Relaxed structures: Ag6InSb

One point defect at a time was put into Ag6InSb: Sb vacancy; In interstitial. The perfect cell has 32 atoms. Its lattice was held, and the atoms relaxed.

Ag6InSb (P4/mmm), relaxed in r2SCAN:
{"group": "P4/mmm", "cell": {"a": 4.202, "c": 8.539}, "sites": [["Ag", "1a", 0, 0, 0], ["Ag", "1b", 0, 0, 0.5], ["Ag", "4i", 0, 0.5, 0.2444], ["In", "1c", 0.5, 0.5, 0], ["Sb", "1d", 0.5, 0.5, 0.5]]}

Ag6InSb (P4/mmm), relaxed in PBEsol:
{"group": "P4/mmm", "cell": {"a": 4.154, "c": 8.42}, "sites": [["Ag", "1a", 0, 0, 0], ["Ag", "1b", 0, 0, 0.5], ["Ag", "4i", 0, 0.5, 0.2449], ["In", "1c", 0.5, 0.5, 0], ["Sb", "1d", 0.5, 0.5, 0.5]]}

A neutral Sb vacancy in Ag6InSb (P4/mmm), 32-atom cell, relaxed in r2SCAN:
{"group": "I4/mmm", "cell": {"a": 8.403, "c": 17.077}, "sites": [["Ag", "8f", 0.25, 0.25, 0.25], ["Ag", "8h", 0.2469, 0.2469, 0.5], ["Ag", "16n", 0, 0.2442, 0.3772], ["Ag", "16n", 0, 0.2494, 0.1291], ["In", "4d", 0, 0.5, 0.25], ["In", "4e", 0, 0, 0.2549], ["Sb", "2a", 0, 0, 0], ["Sb", "4c", 0, 0.5, 0]]}

A neutral Sb vacancy in Ag6InSb (P4/mmm), 32-atom cell, relaxed in PBEsol:
{"group": "I4/mmm", "cell": {"a": 8.308, "c": 16.839}, "sites": [["Ag", "8f", 0.25, 0.25, 0.25], ["Ag", "8h", 0.2464, 0.2464, 0.5], ["Ag", "16n", 0, 0.2446, 0.3771], ["Ag", "16n", 0, 0.2497, 0.1283], ["In", "4d", 0, 0.5, 0.25], ["In", "4e", 0, 0, 0.2539], ["Sb", "2a", 0, 0, 0], ["Sb", "4c", 0, 0.5, 0]]}

A neutral In interstitial in Ag6InSb (P4/mmm), 32-atom cell, relaxed in r2SCAN:
{"group": "I4mm", "cell": {"a": 8.403, "c": 17.077}, "sites": [["Ag", "2a", 0, 0, 0.2927], ["Ag", "2a", 0, 0, 0.4999], ["Ag", "2a", 0, 0, 0.7623], ["Ag", "2a", 0, 0, 0.9846], ["Ag", "4b", 0, 0.5, 0.2697], ["Ag", "4b", 0, 0.5, 0.4972], ["Ag", "8d", 0, 0.2291, 0.6273], ["Ag", "8d", 0, 0.2521, 0.8807], ["Ag", "8d", 0, 0.2566, 0.3892], ["Ag", "8d", 0, 0.319, 0.1306], ["In", "2a", 0, 0, 0.1387], ["In", "8c", 0.2455, 0.2455, 0.0082], ["Sb", "8c", 0.2475, 0.2475, 0.2541]]}

A neutral In interstitial in Ag6InSb (P4/mmm), 32-atom cell, relaxed in PBEsol:
{"group": "I4mm", "cell": {"a": 8.308, "c": 16.839}, "sites": [["Ag", "2a", 0, 0, 0.2928], ["Ag", "2a", 0, 0, 0.5005], ["Ag", "2a", 0, 0, 0.7626], ["Ag", "2a", 0, 0, 0.9844], ["Ag", "4b", 0, 0.5, 0.2693], ["Ag", "4b", 0, 0.5, 0.4967], ["Ag", "8d", 0, 0.2294, 0.6283], ["Ag", "8d", 0, 0.2521, 0.8803], ["Ag", "8d", 0, 0.2565, 0.3892], ["Ag", "8d", 0, 0.3184, 0.1301], ["In", "2a", 0, 0, 0.1387], ["In", "8c", 0.2454, 0.2454, 0.0085], ["Sb", "8c", 0.2462, 0.2462, 0.2539]]}
